Computed properties of Li2InGaSe2Te2 (C2)

This crystal was derived from Cu2InGaSe2Te2 (C2) by replacing Cu by Li.

Method
GPAW relaxed the cell in PBEsol, with GPAW's PBE PAW data sets, plane waves to 550 eV, Gaussian smearing of 0.02 eV. That geometry also served for the hybrid HSE06 (VASP). A copy was also relaxed with the machine-learned potential SevenNet-l3i5 and r2SCAN (VASP).

Computing times, on virtual CPUs of a shared Intel Xeon server
Method | k-points | One run
PBEsol (GPAW) | 5×5×6 | 2.2 min on 2 CPUs
r2SCAN (VASP) | 5×5×6 | not given
TASK (GPAW) | 5×5×6 | 5 min on 2 CPUs
HSE06 (VASP) | 3×3×3 | not given
SevenNet-l3i5 | n/a | under 1 s on 1 CPU
One run is the wall time to compute the 8-atom cell from scratch, at fixed geometry with those k-points, plus any analysis of its bands, orbitals and charges, which differs between methods.

Spin-orbit coupling is left out of the properties listed below, though the crystal holds Te.

Structure
The crystal is monoclinic (C2). Its primitive cell in POSCAR format:
Li2InGaSe2Te2
1.0
4.349 -5.8287 -0.0902
4.349 5.8287 -0.0902
-4.4354 0 4.439
Li Ga Se In Te
2 1 2 1 2
Direct
0.0143 0.9857 0
0.718 0.282 0.5
0.2372 0.7628 0.5
0.3573 0.1161 0.5067
0.8839 0.6427 0.4933
0.4926 0.5074 0
0.0961 0.3751 0.9994
0.6249 0.9039 0.0006

Li has 2 Se at 2.54 to 2.58 and 2 Te at 2.73 to 2.74 Å; In has 2 Se at 2.61 and 2 Te at 2.77 Å; Ga has 2 Se at 2.44 and 2 Te at 2.61 Å.

Stability
At 0 K, PBEsol finds no imaginary vibration at the zone centre.

Properties
Property | Method and value
Band gap (eV) | PBEsol gives 1.68, HSE06 gives 2.59, r2SCAN gives 2.15
Formation energy (eV/atom) | PBEsol gives −0.711, SevenNet-l3i5 gives −0.763
Volume per atom (Å³) | PBEsol gives 27.55, SevenNet-l3i5 gives 28.98, r2SCAN gives 28.03
Bulk modulus (GPa) | PBEsol gives 32, SevenNet-l3i5 gives 28
Harmonic-mean electron mass (m_e) | PBEsol gives 0.210
Harmonic-mean hole mass (m_e) | PBEsol gives 0.37

In PBEsol the gap is direct; the valence edge is mainly Te p and Se p.